Nb3VMo4 (P4/mmm)

This crystal was derived from Nb3WMo4 (P4/mmm) by replacing W by Ti, then replacing Ti by V.

Structure relaxed by r2SCAN in our DFT code. Relaxed separately: PBEsol (our DFT code) and the machine-learned potential PET-OMat-S.

Computing times, on virtual CPUs of a shared AMD EPYC server
Method | k-points | One run
r2SCAN (our DFT code) | 12×12×3 | 48 s on 1 CPU
PBEsol (our DFT code) | 12×12×3 | 30 s on 1 CPU
rMS-RPBEl (VASP) | 12×12×3 | not given
r2SCAN (our DFT code, second run) | 12×12×3 | 29 s on 1 CPU
HSE06 (our DFT code) | 10×10×3 | 39 s on 6 CPUs
PET-OMat-S | n/a | under 1 s on 1 CPU
One run is the wall time to compute the 8-atom cell from scratch, at fixed geometry with those k-points, plus any analysis of its bands, orbitals and charges, which differs between methods.

The density of states is a broadened average over interpolated bands, and can be 20% or more from the value at the Fermi level itself.

data_Nb3VMo4
_symmetry_space_group_name_H-M 'P4/mmm'
_symmetry_Int_Tables_number 123
_cell_length_a 3.182
_cell_length_b 3.182
_cell_length_c 12.717
_cell_angle_alpha 90
_cell_angle_beta 90
_cell_angle_gamma 90
loop_
_atom_site_label
_atom_site_fract_x
_atom_site_fract_y
_atom_site_fract_z
Nb1 0 0 0
Nb2 0 0 0.2546
Mo1 0.5 0.5 0.1278
Mo2 0.5 0.5 0.3823
V1 0 0 0.5

Formation energy (eV/atom): r2SCAN gives −0.113, PBEsol gives −0.109, PET-OMat-S gives −0.077
Volume per atom (Å³): r2SCAN gives 16.09, PBEsol gives 15.74, PET-OMat-S gives 16.34
Bulk modulus (GPa): PBEsol gives 234, PET-OMat-S gives 212
Density of states at E_F (states/eV per atom): r2SCAN gives 0.61, PBEsol gives 0.61
Shear modulus (GPa): PBEsol gives 81, PET-OMat-S gives 51
Debye temperature from elasticity (K): PBEsol gives 391, PET-OMat-S gives 314
Highest phonon at Γ (cm⁻¹): r2SCAN gives 305, PBEsol gives 305, PET-OMat-S gives 292

It has no band gap in r2SCAN, and the states at the Fermi level are mainly Mo d and Nb d. It has none in HSE06 either.

At 0 K, r2SCAN finds no imaginary vibration at the zone centre.